Relaxed structures from a DFT study of B on Se's site in GeAsSe (Pnna)

They can include metastable forms and reference structures, such as a clean host or a free molecule. Learned potentials proposed many of the starting structures, and made any amorphous part.

A periodic cell (As16BGe16Se15, charge -3), relaxed in r2SCAN+rVV10:
48
Lattice="10.1717 0 0 0 10.1885 0 0 0 11.9088" pbc="T T T"
Se 2.35 1.47 1.339
Se 0.18 8.622 1.355
Se 5.601 8.657 1.388
Se 7.39 1.658 1.467
As 3.218 5.814 1.454
As 4.933 4.083 1.624
As 9.931 4.336 1.683
As 8.206 6.07 1.831
Ge 1.311 10.104 2.776
Ge 4.119 7.582 2.898
Ge 6.444 0.065 3
Ge 3.775 2.419 3.065
Ge 8.849 2.627 3.092
Ge 1.52 5.308 3.188
Ge 6.488 5.086 3.273
Ge 9.459 7.588 3.387
B 1.069 7.011 4.369
As 2.471 8.657 4.358
As 4.818 0.874 4.532
As 9.922 0.908 4.458
As 8.151 9.346 4.542
Se 2.282 3.505 4.56
Se 5.427 6.656 4.681
Se 7.522 3.634 4.801
Se 1.661 6.259 6.256
Se 8.007 6.579 7.245
Se 4.592 3.484 7.347
Se 9.695 3.291 7.398
As 5.565 9.32 7.397
As 0.351 9.369 7.428
As 2.131 0.912 7.454
As 7.253 0.949 7.526
Ge 1.423 7.375 8.42
Ge 3.578 5.327 8.588
Ge 8.819 4.982 8.807
Ge 6.57 7.611 8.868
Ge 3.83 10.128 8.949
Ge 1.082 2.503 9.039
Ge 6.026 2.552 8.973
Ge 8.909 10.183 9.116
Se 2.933 8.319 10.145
As 0.377 5.963 10.228
As 5.385 5.989 10.262
As 2.121 4.247 10.403
As 7.093 4.246 10.41
Se 7.973 8.553 10.546
Se 4.669 1.443 10.6
Se 9.889 1.46 10.693

A periodic cell (As32BGe32Se31, charge -3), relaxed in r2SCAN+rVV10:
96
Lattice="10.1717 10.1885 0 10.1717 -10.1885 0 10.1717 0 -11.9088" pbc="T T T"
Se 12.421 1.533 -10.653
Se 15.672 -1.63 -10.568
Se 17.45 1.551 -10.565
Se 20.749 8.589 -10.621
Se 17.513 -8.448 -10.453
As 23.464 -4.293 -10.486
Se 20.441 -1.514 -10.54
Se 25.834 -1.4 -10.53
Se 22.636 1.558 -10.466
As 13.214 -4.279 -10.353
As 14.998 4.138 -10.41
As 19.967 4.22 -10.363
As 18.226 5.977 -10.368
As 14.963 -6.018 -10.22
As 20.07 -5.824 -10.249
As 18.342 -4.073 -10.112
Ge 16.616 -0.07 -9.055
Ge 21.599 -0.065 -9.096
Ge 11.488 -0.005 -9.132
Ge 24.405 -2.556 -9.018
Ge 13.827 2.514 -8.995
Ge 19.304 7.679 -8.955
Ge 14.248 -2.574 -8.913
Ge 26.684 0.193 -8.927
Ge 18.872 2.546 -8.925
Ge 18.99 -7.508 -8.829
Ge 16.561 5.098 -8.76
Ge 21.662 5.096 -8.774
Ge 21.808 -4.854 -8.74
Ge 24.048 2.504 -8.734
Ge 16.637 -5.054 -8.646
Ge 19.574 -2.579 -8.533
B 21.36 -3.16 -7.538
As 22.747 -1.548 -7.531
As 13.148 -0.875 -7.516
As 8.09 -0.823 -7.492
As 9.865 0.895 -7.493
As 14.897 0.859 -7.522
As 19.997 0.941 -7.476
As 18.262 -0.82 -7.368
Se 12.428 3.521 -7.382
Se 10.56 -3.478 -7.308
As 25.118 0.943 -7.311
Se 17.464 3.52 -7.267
Se 15.622 6.689 -7.304
Se 15.64 -3.465 -7.194
Se 22.54 3.574 -7.211
Se 17.694 -6.491 -7.109
Se 11.654 6.215 -5.687
Se 14.864 -6.691 -4.67
Se 18.168 -3.579 -4.632
Se 7.995 -3.496 -4.617
Se 13.045 -3.491 -4.601
Se 19.922 3.509 -4.618
Se 14.753 3.55 -4.579
As 5.511 -0.893 -4.476
As 20.648 -0.813 -4.489
As 22.42 0.889 -4.525
Se 9.705 3.279 -4.52
As 15.642 -0.854 -4.368
As 7.246 0.867 -4.429
As 17.333 0.937 -4.359
As 10.571 -0.884 -4.336
As 12.319 0.866 -4.326
Ge 11.595 7.377 -3.502
Ge 13.737 5.358 -3.295
Ge 8.852 -5.094 -3.105
Ge 13.975 -5.102 -3.148
Ge 8.851 4.991 -3.123
Ge 11.218 -7.649 -3.009
Ge 6.528 -2.552 -2.979
Ge 16.767 -2.557 -2.989
Ge 3.762 -0.037 -2.972
Ge 6.084 2.512 -3.004
Ge 16.197 2.629 -2.952
Ge 11.654 -2.552 -2.903
Ge 8.878 -0.008 -2.754
Ge 19.05 0.041 -2.814
Ge 11.23 2.506 -2.847
Ge 13.992 -0.003 -2.726
As 10.549 5.995 -1.68
Se 13.031 8.397 -1.725
As 15.539 5.996 -1.607
As 12.303 -5.986 -1.548
As 10.55 -4.244 -1.5
As 15.637 -4.202 -1.545
As 7.152 4.18 -1.534
As 12.286 4.253 -1.51
As 17.305 4.291 -1.518
Se 4.649 1.503 -1.388
Se 9.829 -8.588 -1.313
Se 7.933 -1.606 -1.301
Se 18.142 -1.557 -1.329
Se 13.081 -1.604 -1.243
Se 9.827 1.502 -1.201
Se 14.871 1.608 -1.241

A periodic cell (As16BGe16Se15, charge -3), relaxed in r2SCAN+rVV10:
48
Lattice="10.1717 0 0 0 10.1885 0 0 0 11.9088" pbc="T T T"
As 9.687 4.335 1.1
As 3.294 5.756 1.175
As 7.932 6.084 1.395
Se 0.307 8.503 1.444
Se 5.325 8.853 1.39
Se 7.253 1.598 1.516
Se 2.122 1.469 1.555
As 4.823 3.881 1.562
Ge 1.274 5.322 2.517
Ge 4.007 7.489 2.796
Ge 9.038 2.549 2.937
Ge 6.46 4.987 3.027
Ge 6.187 0.169 3.081
B 0.786 7.228 3.148
Ge 1.166 10.105 3.079
Ge 3.525 2.556 3.208
Ge 8.932 7.486 3.171
As 2.206 8.272 4.299
Se 1.976 3.966 4.396
Se 5.43 6.574 4.476
As 7.87 9.211 4.534
Se 7.709 3.812 4.613
As 9.645 0.728 4.708
As 4.598 1.006 4.681
As 0.475 9.431 7.218
Se 4.703 3.627 7.252
Se 8.135 6.626 7.34
Se 2.84 6.718 7.331
As 7.192 0.927 7.386
As 2.219 0.968 7.403
Se 9.896 3.623 7.354
As 5.504 9.271 7.409
Ge 3.775 5.163 8.813
Ge 8.953 0.029 8.877
Ge 1.127 2.542 8.946
Ge 6.116 2.585 8.855
Ge 6.645 7.666 8.883
Ge 8.976 5.091 8.976
Ge 1.301 7.71 8.995
Ge 3.825 10.164 9.017
As 7.139 4.228 10.389
As 5.5 6.061 10.35
Se 4.746 1.575 10.515
Se 9.79 1.557 10.503
As 2.228 4.134 10.459
Se 8.076 8.675 10.484
As 0.475 5.835 10.642
Se 2.957 8.651 10.579

A periodic cell (As16BGe16Se15, charge -3), relaxed in r2SCAN+rVV10:
48
Lattice="10.1717 0 0 0 10.1885 0 0 0 11.9088" pbc="T T T"
Se 0.036 8.899 1.194
Se 2.274 1.649 1.398
Se 5.47 8.73 1.395
Se 7.3 1.697 1.492
As 3.17 5.833 1.497
As 4.887 4.133 1.681
As 9.912 4.32 1.695
As 8.175 6.053 1.692
Ge 1.268 10.16 2.754
Ge 4.037 7.611 2.94
Ge 6.326 0.124 3.022
Ge 8.805 2.633 3.093
Ge 9.368 7.673 3.14
Ge 3.714 2.511 3.158
Ge 6.495 5.157 3.244
Ge 1.411 5.366 3.229
B 0.883 7.098 4.147
As 2.263 8.569 4.379
As 8.085 9.344 4.449
As 9.846 0.906 4.45
As 4.726 0.906 4.587
Se 2.258 3.643 4.668
Se 5.469 6.741 4.664
Se 7.531 3.714 4.789
Se 2.426 6.415 6.987
Se 8.089 6.653 7.229
Se 4.649 3.495 7.262
Se 9.811 3.452 7.325
As 7.26 0.95 7.441
As 5.534 9.361 7.375
As 2.122 0.9 7.472
As 0.357 9.343 7.461
Ge 3.698 5.173 8.674
Ge 8.897 5.067 8.796
Ge 1.392 7.565 8.798
Ge 6.595 7.652 8.816
Ge 6.089 2.567 8.911
Ge 1.067 2.537 9.013
Ge 3.834 10.156 8.99
Ge 8.879 0.042 9.092
As 5.455 6.025 10.272
As 2.135 4.256 10.421
As 7.15 4.275 10.355
As 0.362 5.974 10.399
Se 2.972 8.448 10.379
Se 7.949 8.601 10.531
Se 4.688 1.543 10.556
Se 9.78 1.599 10.646

A periodic cell (As16BGe16Se15, charge +1), relaxed in r2SCAN+rVV10:
48
Lattice="10.1717 0 0 0 10.1885 0 0 0 11.9088" pbc="T T T"
As 3.136 5.717 1.228
Se 5.635 8.653 1.177
Se 2.018 1.677 1.292
Se 7.446 1.52 1.404
As 4.827 3.981 1.52
Se 0.388 8.204 1.678
As 9.781 4.317 1.808
As 8.052 6.054 2.041
Ge 4.126 7.518 2.571
Ge 1.079 0.1 2.735
Ge 6.371 10.169 2.844
Ge 3.519 2.492 3.017
Ge 1.499 5.354 3.076
Ge 8.67 2.571 3.168
Ge 6.237 4.974 3.284
B 0.998 7.342 3.523
Ge 9.117 7.525 3.719
As 2.646 8.918 3.947
As 4.57 0.73 4.451
Se 5.219 6.696 4.548
As 9.78 0.876 4.555
Se 2.292 3.761 4.648
As 7.919 9.415 4.641
Se 6.989 3.268 4.754
Se 9.727 3.509 7.245
Se 7.891 6.638 7.2
Se 2.82 6.706 7.242
Se 4.708 3.505 7.366
As 2.172 0.922 7.511
As 0.409 9.364 7.477
As 7.198 0.984 7.589
As 5.462 9.397 7.554
Ge 8.835 5.112 8.737
Ge 3.767 5.159 8.756
Ge 1.022 2.596 8.898
Ge 1.45 7.684 8.927
Ge 6.575 7.688 8.905
Ge 8.911 0.038 9.089
Ge 6.093 2.592 9.091
Ge 3.785 0.052 9.178
As 2.071 4.287 10.33
As 0.327 6.008 10.324
As 7.167 4.359 10.423
As 5.418 6.087 10.355
Se 8.08 8.564 10.542
Se 9.808 1.63 10.588
Se 2.842 8.62 10.621
Se 4.66 1.619 10.722

A periodic cell (As16BGe16Se15, charge +1), relaxed in r2SCAN+rVV10:
48
Lattice="10.1717 0 0 0 10.1885 0 0 0 11.9088" pbc="T T T"
Se 7.209 1.564 1.244
Se 2.103 1.515 1.355
Se 5.322 8.508 1.359
Se 0.331 8.384 1.536
As 4.441 4.295 1.688
As 7.929 5.899 1.656
As 9.784 4.227 1.758
As 2.65 5.966 1.933
Ge 6.246 0.001 2.735
Ge 1.194 10.13 2.87
Ge 3.43 2.535 3.04
Ge 8.59 2.477 2.963
Ge 3.965 7.628 3.128
Ge 6.221 5.027 3.22
Ge 8.973 7.534 3.177
Ge 1 5.088 3.64
As 9.651 0.812 4.424
As 4.628 0.88 4.41
As 7.837 9.319 4.386
As 2.875 9.325 4.489
Se 7.126 3.352 4.629
B 9.871 6.35 4.674
Se 5.438 6.664 4.737
Se 2.046 3.325 4.795
Se 8.857 6.673 6.277
Se 4.752 3.498 7.179
Se 2.95 6.747 7.167
Se 9.906 3.245 7.274
As 5.62 9.406 7.447
As 7.381 0.958 7.476
As 0.587 9.447 7.466
As 2.327 0.992 7.561
Ge 9.176 5.217 8.287
Ge 3.819 5.108 8.616
Ge 6.247 2.662 8.842
Ge 1.649 7.744 8.885
Ge 3.961 0.097 9.144
Ge 9.053 0.084 9.059
Ge 1.151 2.543 9.066
Ge 6.352 7.912 9.181
As 7.459 4.478 9.976
As 5.505 5.949 10.249
As 0.424 6.034 10.151
As 2.198 4.351 10.335
Se 8.227 8.462 10.408
Se 4.888 1.723 10.586
Se 3.055 8.639 10.593
Se 9.889 1.562 10.698

A periodic cell (As16BGe16Se15, charge -2, atomic moments summing to 0.5 μB), relaxed in r2SCAN+rVV10:
48
Lattice="10.1717 0 0 0 10.1885 0 0 0 11.9088" pbc="T T T"
Se 10.16 8.982 1.086
As 3.13 5.766 1.441
Se 5.374 8.761 1.378
Se 2.266 1.598 1.48
Se 7.216 1.682 1.514
As 9.871 4.202 1.601
As 8.119 5.952 1.553
As 4.84 4.05 1.667
Ge 1.177 10.127 2.761
Ge 3.976 7.558 2.878
Ge 9.247 7.668 2.916
Ge 6.255 0.102 3.042
Ge 8.742 2.603 3.091
Ge 1.349 5.271 3.115
Ge 3.678 2.507 3.23
Ge 6.449 5.139 3.178
B 0.776 7.066 3.84
As 2.183 8.48 4.295
As 8.024 9.248 4.406
As 9.767 0.855 4.461
As 4.7 0.903 4.648
Se 5.437 6.74 4.598
Se 2.208 3.693 4.689
Se 7.532 3.784 4.77
Se 4.676 3.506 7.233
Se 8.02 6.694 7.24
Se 9.841 3.574 7.268
Se 2.831 6.667 7.256
As 5.468 9.332 7.414
As 2.13 0.902 7.5
As 7.217 0.914 7.45
As 0.387 9.326 7.492
Ge 3.78 5.095 8.747
Ge 8.883 5.118 8.775
Ge 6.116 2.582 8.897
Ge 1.482 7.67 8.942
Ge 6.562 7.673 8.858
Ge 1.036 2.58 8.953
Ge 3.829 0.021 9.071
Ge 8.867 0.038 9.083
As 5.451 6.03 10.313
As 2.122 4.256 10.404
As 7.168 4.273 10.357
As 0.379 5.996 10.374
Se 4.707 1.633 10.573
Se 9.739 1.654 10.586
Se 2.925 8.628 10.577
Se 7.914 8.642 10.558

A periodic cell (As32BGe32Se31, charge -2, atomic moments summing to 0.5 μB), relaxed in r2SCAN+rVV10:
96
Lattice="10.1717 10.1885 0 10.1717 -10.1885 0 10.1717 0 -11.9088" pbc="T T T"
Se 20.32 -1.228 -10.815
Se 15.611 -1.567 -10.583
Se 12.373 1.576 -10.569
Se 20.705 8.603 -10.599
As 23.423 -4.368 -10.493
Se 25.747 -1.464 -10.503
Se 17.416 1.608 -10.534
Se 27.58 1.659 -10.46
As 20.014 -5.941 -10.353
As 18.267 -4.179 -10.36
Se 22.647 1.582 -10.446
As 14.972 4.096 -10.368
As 13.19 -4.291 -10.315
As 19.971 4.196 -10.323
As 18.224 5.949 -10.342
As 14.925 -6.041 -10.217
Ge 21.543 -0.074 -9.169
Ge 11.435 -0.003 -9.091
Ge 16.558 -0.025 -9.052
Ge 24.332 -2.651 -8.997
Ge 19.439 -2.517 -8.973
Ge 18.911 -7.566 -8.887
Ge 14.227 -2.558 -8.919
Ge 26.598 0.129 -8.902
Ge 13.771 2.544 -8.897
Ge 18.87 2.532 -8.886
Ge 19.27 7.672 -8.935
Ge 21.679 -4.926 -8.814
Ge 16.631 -5.034 -8.726
Ge 24.036 2.497 -8.689
Ge 16.551 5.074 -8.742
Ge 21.647 5.083 -8.73
B 21.148 -3.127 -8.069
As 22.534 -1.708 -7.613
As 8.028 -0.852 -7.472
As 13.106 -0.894 -7.498
As 18.238 -0.921 -7.492
As 9.783 0.889 -7.482
As 14.849 0.851 -7.482
As 19.963 0.864 -7.495
Se 10.543 -3.47 -7.294
As 25.072 0.915 -7.261
Se 12.383 3.621 -7.304
Se 15.62 6.676 -7.292
Se 17.679 -6.459 -7.175
Se 15.663 -3.452 -7.245
Se 17.492 3.534 -7.225
Se 22.515 3.554 -7.17
Se 14.864 -6.69 -4.697
Se 13.04 6.653 -4.654
Se 7.99 -3.525 -4.645
Se 13.053 -3.49 -4.621
Se 18.201 -3.495 -4.647
Se 9.845 3.514 -4.641
Se 14.867 3.484 -4.638
Se 19.938 3.49 -4.625
As 5.457 -0.886 -4.458
As 7.211 0.857 -4.457
As 10.558 -0.879 -4.363
As 15.645 -0.86 -4.404
As 20.713 -0.897 -4.408
As 12.304 0.864 -4.373
As 17.397 0.88 -4.405
As 22.448 0.86 -4.437
Ge 13.977 -5.106 -3.168
Ge 8.904 5.089 -3.152
Ge 8.889 -5.094 -3.126
Ge 13.962 5.082 -3.15
Ge 11.212 -7.644 -2.98
Ge 6.553 -2.545 -3.017
Ge 16.761 -2.536 -2.999
Ge 6.119 2.552 -3.041
Ge 16.301 2.556 -2.969
Ge 11.657 7.634 -2.981
Ge 11.668 -2.535 -2.93
Ge 11.218 2.548 -2.948
Ge 3.8 0.007 -2.848
Ge 8.863 0.024 -2.797
Ge 13.991 0.003 -2.77
Ge 19.067 0.007 -2.794
As 15.653 -4.204 -1.577
As 7.206 4.215 -1.578
As 15.634 5.985 -1.567
As 12.309 -5.969 -1.544
As 10.563 -4.219 -1.52
As 12.307 4.225 -1.515
As 17.376 4.236 -1.522
As 10.559 5.973 -1.535
Se 4.718 1.601 -1.358
Se 9.793 -8.584 -1.304
Se 2.908 -1.578 -1.338
Se 7.922 -1.575 -1.331
Se 13.094 -1.583 -1.273
Se 18.136 -1.575 -1.307
Se 9.778 1.618 -1.298
Se 14.895 1.611 -1.29

A periodic cell (As16BGe16Se15, charge -2, atomic moments summing to 0.6 μB), relaxed in r2SCAN+rVV10:
48
Lattice="10.1717 0 0 0 10.1885 0 0 0 11.9088" pbc="T T T"
As 9.741 4.284 1.341
As 3.274 5.763 1.263
Se 5.358 8.821 1.405
Se 2.127 1.515 1.543
Se 7.303 1.59 1.518
As 7.977 6.018 1.537
Se 0.338 8.416 1.492
As 4.823 3.919 1.621
Ge 1.328 5.329 2.713
Ge 4.023 7.516 2.851
Ge 8.896 2.582 3.038
Ge 1.199 10.106 3.015
Ge 6.202 0.16 3.077
Ge 6.415 5.007 3.135
Ge 3.54 2.55 3.238
B 0.822 7.252 3.273
Ge 8.963 7.493 3.276
As 2.253 8.373 4.357
Se 2.06 3.937 4.533
As 9.703 0.785 4.619
Se 5.432 6.629 4.566
As 7.902 9.278 4.558
As 4.62 0.981 4.675
Se 7.596 3.742 4.719
Se 4.699 3.551 7.293
Se 8.08 6.643 7.331
Se 9.851 3.554 7.357
Se 2.856 6.685 7.354
As 0.442 9.361 7.397
As 2.175 0.922 7.49
As 7.21 0.91 7.489
As 5.49 9.292 7.49
Ge 3.787 5.11 8.835
Ge 6.113 2.57 8.943
Ge 8.932 5.082 8.911
Ge 6.62 7.653 8.931
Ge 8.925 0.007 9.029
Ge 1.082 2.538 8.995
Ge 1.401 7.672 9.013
Ge 3.819 0.002 9.104
As 7.166 4.239 10.425
As 5.488 6.024 10.38
As 2.171 4.181 10.472
As 0.43 5.893 10.535
Se 4.714 1.603 10.612
Se 9.773 1.576 10.597
Se 8.035 8.624 10.58
Se 2.905 8.652 10.638

A periodic cell (As16BGe16Se15, charge +1), relaxed in HSE06:
48
Lattice="10.1717 0 0 0 10.1885 0 0 0 11.9088" pbc="T T T"
Se 5.536 8.64 1.294
Se 2.008 1.471 1.417
Se 7.334 1.575 1.369
As 3.161 5.826 1.363
As 4.728 3.978 1.536
As 9.798 4.213 1.518
As 7.953 5.934 1.546
Se 0.486 8.226 1.646
Ge 6.302 0.057 2.829
Ge 1.411 5.178 2.938
Ge 4.135 7.561 2.856
Ge 3.444 2.501 3.023
Ge 8.755 2.542 3.014
Ge 1.258 10.1 3.005
Ge 6.326 4.942 3.124
B 0.422 6.908 3.174
Ge 8.7 7.515 3.271
As 4.588 0.842 4.441
As 3.005 9.144 4.407
As 9.739 0.844 4.513
As 7.884 9.397 4.542
Se 2.118 3.706 4.609
Se 5.47 6.596 4.573
Se 7.323 3.478 4.659
Se 4.721 3.522 7.343
Se 9.768 3.519 7.311
Se 2.878 6.708 7.265
Se 7.968 6.691 7.282
As 2.16 0.945 7.55
As 0.421 9.383 7.519
As 7.216 0.95 7.586
As 5.49 9.377 7.562
Ge 3.789 5.146 8.767
Ge 8.874 5.124 8.779
Ge 1.491 7.685 8.918
Ge 6.598 7.692 8.943
Ge 1.028 2.597 8.968
Ge 6.102 2.591 9.038
Ge 8.915 0.042 9.118
Ge 3.804 0.044 9.15
As 0.375 6.029 10.333
As 5.454 6.051 10.347
As 2.102 4.302 10.364
As 7.189 4.322 10.408
Se 9.79 1.634 10.615
Se 2.894 8.611 10.589
Se 8.051 8.607 10.58
Se 4.669 1.629 10.663

A periodic cell (As16BGe16Se15, net moment 1 μB), relaxed in HSE06:
48
Lattice="10.1717 0 0 0 10.1885 0 0 0 11.9088" pbc="T T T"
As 3.196 5.792 1.298
Se 7.403 1.554 1.387
Se 5.379 8.77 1.381
Se 2.192 1.492 1.5
Se 0.4 8.323 1.544
As 4.816 4.019 1.567
As 9.776 4.255 1.592
As 8.043 5.99 1.736
Ge 6.33 0.111 2.906
Ge 1.386 5.326 2.904
Ge 4.034 7.51 2.863
Ge 1.224 10.101 2.94
Ge 3.561 2.614 3.117
Ge 8.763 2.556 3.056
Ge 6.352 5.001 3.198
B 0.89 7.278 3.382
Ge 9.043 7.522 3.382
As 2.324 8.473 4.35
As 9.758 0.849 4.51
As 4.763 1.045 4.529
As 7.934 9.362 4.527
Se 2.171 3.858 4.587
Se 5.403 6.633 4.598
Se 7.279 3.437 4.694
Se 4.7 3.504 7.329
Se 9.778 3.503 7.288
Se 2.907 6.708 7.31
Se 7.989 6.684 7.285
As 2.147 0.894 7.534
As 0.404 9.335 7.529
As 7.203 0.913 7.576
As 5.476 9.341 7.566
Ge 3.796 5.115 8.791
Ge 8.878 5.091 8.769
Ge 1.027 2.56 8.945
Ge 6.595 7.661 8.944
Ge 6.092 2.565 9.011
Ge 1.485 7.658 8.952
Ge 8.897 0.009 9.123
Ge 3.789 0.019 9.152
As 0.37 5.982 10.347
As 2.099 4.253 10.365
As 7.192 4.276 10.382
As 5.471 6.015 10.357
Se 4.656 1.623 10.646
Se 9.789 1.606 10.601
Se 2.875 8.612 10.619
Se 8.022 8.589 10.596

A periodic cell (As16BGe16Se15, charge -1), relaxed in HSE06:
48
Lattice="10.1717 0 0 0 10.1885 0 0 0 11.9088" pbc="T T T"
As 3.258 5.751 1.323
Se 5.401 8.787 1.411
Se 2.184 1.531 1.517
Se 7.295 1.607 1.508
As 9.777 4.233 1.511
Se 0.41 8.344 1.493
As 8.039 5.976 1.639
As 4.835 3.946 1.657
Ge 1.376 5.306 2.84
Ge 4.049 7.516 2.864
Ge 1.252 10.097 2.922
Ge 6.198 0.152 3.048
Ge 8.789 2.591 3.061
Ge 3.581 2.528 3.231
Ge 6.407 5.015 3.194
B 0.867 7.253 3.317
Ge 9.025 7.524 3.289
As 2.288 8.424 4.324
As 9.757 0.837 4.476
As 7.938 9.342 4.505
Se 2.115 3.863 4.568
Se 5.452 6.658 4.586
As 4.616 0.92 4.657
Se 7.537 3.677 4.749
Se 4.665 3.496 7.29
Se 9.817 3.52 7.31
Se 2.894 6.698 7.311
Se 8.009 6.687 7.291
As 2.132 0.903 7.536
As 7.209 0.904 7.526
As 0.396 9.336 7.536
As 5.482 9.331 7.526
Ge 3.795 5.101 8.788
Ge 8.886 5.097 8.786
Ge 6.591 7.661 8.934
Ge 1.028 2.557 8.987
Ge 6.086 2.562 8.952
Ge 1.489 7.663 8.958
Ge 3.8 0.013 9.121
Ge 8.875 0.018 9.117
As 2.108 4.262 10.397
As 7.176 4.259 10.361
As 0.376 5.991 10.368
As 5.47 6.014 10.354
Se 4.672 1.619 10.612
Se 9.75 1.612 10.613
Se 2.901 8.615 10.61
Se 8.004 8.593 10.592

A periodic cell (As16BGe16Se15, charge -2, net moment 1 μB), relaxed in HSE06:
48
Lattice="10.1717 0 0 0 10.1885 0 0 0 11.9088" pbc="T T T"
Se 10.135 8.993 1.097
Se 5.363 8.769 1.397
Se 2.269 1.593 1.498
Se 7.22 1.671 1.52
As 3.151 5.74 1.475
As 9.873 4.212 1.621
As 8.14 5.954 1.574
As 4.849 4.034 1.693
Ge 1.166 10.132 2.761
Ge 3.993 7.548 2.893
Ge 9.266 7.677 2.917
Ge 6.257 0.098 3.04
Ge 8.746 2.595 3.076
Ge 1.357 5.267 3.119
Ge 3.677 2.494 3.23
Ge 6.465 5.128 3.178
B 0.796 7.071 3.825
As 2.184 8.488 4.273
As 9.744 0.837 4.436
As 8.026 9.242 4.388
As 4.683 0.871 4.643
Se 5.473 6.738 4.582
Se 2.203 3.679 4.669
Se 7.525 3.747 4.747
Se 4.653 3.503 7.245
Se 9.818 3.563 7.275
Se 2.849 6.694 7.266
Se 8.036 6.725 7.256
As 5.477 9.355 7.439
As 2.112 0.911 7.513
As 7.216 0.917 7.468
As 0.382 9.344 7.516
Ge 3.773 5.105 8.743
Ge 8.886 5.13 8.764
Ge 6.096 2.583 8.894
Ge 1.487 7.678 8.941
Ge 6.571 7.686 8.866
Ge 1.015 2.584 8.956
Ge 3.814 0.026 9.066
Ge 8.859 0.042 9.091
As 7.17 4.273 10.326
As 5.46 6.024 10.29
As 2.106 4.271 10.381
As 0.377 6.007 10.359
Se 4.694 1.628 10.558
Se 9.719 1.662 10.576
Se 2.941 8.622 10.562
Se 7.935 8.633 10.556

A periodic cell (As16BGe16Se15, charge -3), relaxed in HSE06:
48
Lattice="10.1717 0 0 0 10.1885 0 0 0 11.9088" pbc="T T T"
Se 2.371 1.466 1.373
Se 0.166 8.617 1.372
Se 5.594 8.68 1.399
Se 7.399 1.663 1.485
As 3.227 5.785 1.482
As 4.941 4.07 1.654
As 9.943 4.342 1.711
As 8.239 6.073 1.871
Ge 1.319 10.09 2.781
Ge 4.133 7.574 2.894
Ge 6.45 0.068 2.997
Ge 3.786 2.413 3.085
Ge 8.856 2.628 3.095
Ge 1.529 5.298 3.201
Ge 6.503 5.077 3.275
Ge 9.47 7.6 3.395
As 2.478 8.63 4.344
As 9.919 0.894 4.436
B 1.081 7.013 4.367
As 4.821 0.844 4.535
As 8.157 9.357 4.534
Se 2.278 3.493 4.563
Se 5.451 6.66 4.657
Se 7.518 3.611 4.789
Se 1.656 6.24 6.24
Se 8.015 6.611 7.276
Se 9.692 3.308 7.404
Se 4.564 3.483 7.355
As 5.581 9.345 7.431
As 0.342 9.385 7.434
As 2.113 0.911 7.467
As 7.25 0.96 7.543
Ge 1.411 7.368 8.387
Ge 3.555 5.32 8.586
Ge 8.818 4.996 8.8
Ge 6.574 7.626 8.884
Ge 3.82 10.133 8.946
Ge 1.065 2.502 9.034
Ge 6.003 2.559 8.964
Ge 8.903 10.184 9.11
Se 2.932 8.301 10.082
As 0.387 5.98 10.191
As 5.377 5.988 10.231
As 2.1 4.254 10.383
As 7.079 4.253 10.377
Se 7.981 8.562 10.543
Se 4.653 1.442 10.579
Se 9.869 1.464 10.676

A periodic cell (As16BGe16Se15, charge +1), relaxed in DD-RSH-CAM:
48
Lattice="10.1717 0 0 0 10.1885 0 0 0 11.9088" pbc="T T T"
Se 5.537 8.642 1.293
Se 2.005 1.471 1.416
Se 7.334 1.575 1.37
As 3.164 5.825 1.355
As 4.731 3.974 1.53
As 9.798 4.211 1.51
As 7.954 5.935 1.537
Se 0.486 8.225 1.646
Ge 6.302 0.058 2.832
Ge 1.414 5.175 2.936
Ge 4.136 7.561 2.856
Ge 3.443 2.5 3.023
Ge 8.755 2.542 3.015
Ge 1.257 10.098 3.003
Ge 6.328 4.941 3.123
B 0.421 6.907 3.178
Ge 8.696 7.519 3.27
As 4.588 0.844 4.449
As 3.004 9.143 4.412
As 9.741 0.846 4.522
Se 2.119 3.706 4.611
Se 5.472 6.595 4.574
As 7.883 9.399 4.552
Se 7.324 3.478 4.661
Se 4.72 3.522 7.341
Se 9.767 3.52 7.309
Se 2.878 6.707 7.262
Se 7.967 6.691 7.28
As 2.161 0.947 7.543
As 0.421 9.382 7.512
As 7.217 0.952 7.58
As 5.489 9.377 7.553
Ge 3.789 5.146 8.767
Ge 8.873 5.124 8.779
Ge 1.493 7.685 8.918
Ge 6.599 7.694 8.942
Ge 1.027 2.597 8.968
Ge 6.1 2.591 9.04
Ge 8.915 0.043 9.118
Ge 3.804 0.044 9.15
As 0.374 6.03 10.339
As 2.103 4.301 10.371
As 7.189 4.322 10.416
As 5.452 6.053 10.353
Se 9.789 1.634 10.616
Se 2.895 8.611 10.591
Se 8.052 8.606 10.581
Se 4.667 1.629 10.665

A periodic cell (As16BGe16Se15, net moment 1 μB), relaxed in DD-RSH-CAM:
48
Lattice="10.1717 0 0 0 10.1885 0 0 0 11.9088" pbc="T T T"
As 3.2 5.792 1.29
Se 7.402 1.554 1.387
Se 5.381 8.771 1.377
Se 2.187 1.495 1.498
Se 0.404 8.322 1.543
As 4.817 4.014 1.562
As 9.776 4.252 1.584
As 8.042 5.991 1.727
Ge 6.327 0.111 2.907
Ge 1.387 5.324 2.901
Ge 4.039 7.511 2.861
Ge 1.224 10.101 2.939
Ge 3.557 2.612 3.118
Ge 8.762 2.555 3.057
Ge 6.352 5 3.197
B 0.892 7.279 3.387
Ge 9.042 7.523 3.38
As 2.33 8.476 4.354
As 9.758 0.849 4.517
As 4.756 1.041 4.536
As 7.931 9.362 4.535
Se 2.169 3.859 4.589
Se 5.407 6.634 4.599
Se 7.279 3.439 4.696
Se 4.7 3.505 7.329
Se 9.778 3.504 7.286
Se 2.908 6.707 7.308
Se 7.989 6.683 7.283
As 2.147 0.896 7.527
As 0.404 9.334 7.522
As 7.204 0.915 7.57
As 5.476 9.34 7.559
Ge 3.796 5.115 8.792
Ge 8.878 5.091 8.77
Ge 1.025 2.56 8.945
Ge 6.597 7.661 8.943
Ge 6.09 2.565 9.012
Ge 1.487 7.658 8.952
Ge 8.898 0.009 9.123
Ge 3.789 0.019 9.152
As 2.099 4.253 10.373
As 7.192 4.276 10.39
As 0.369 5.984 10.354
As 5.471 6.018 10.364
Se 4.654 1.623 10.649
Se 9.787 1.607 10.602
Se 2.876 8.612 10.621
Se 8.024 8.588 10.597
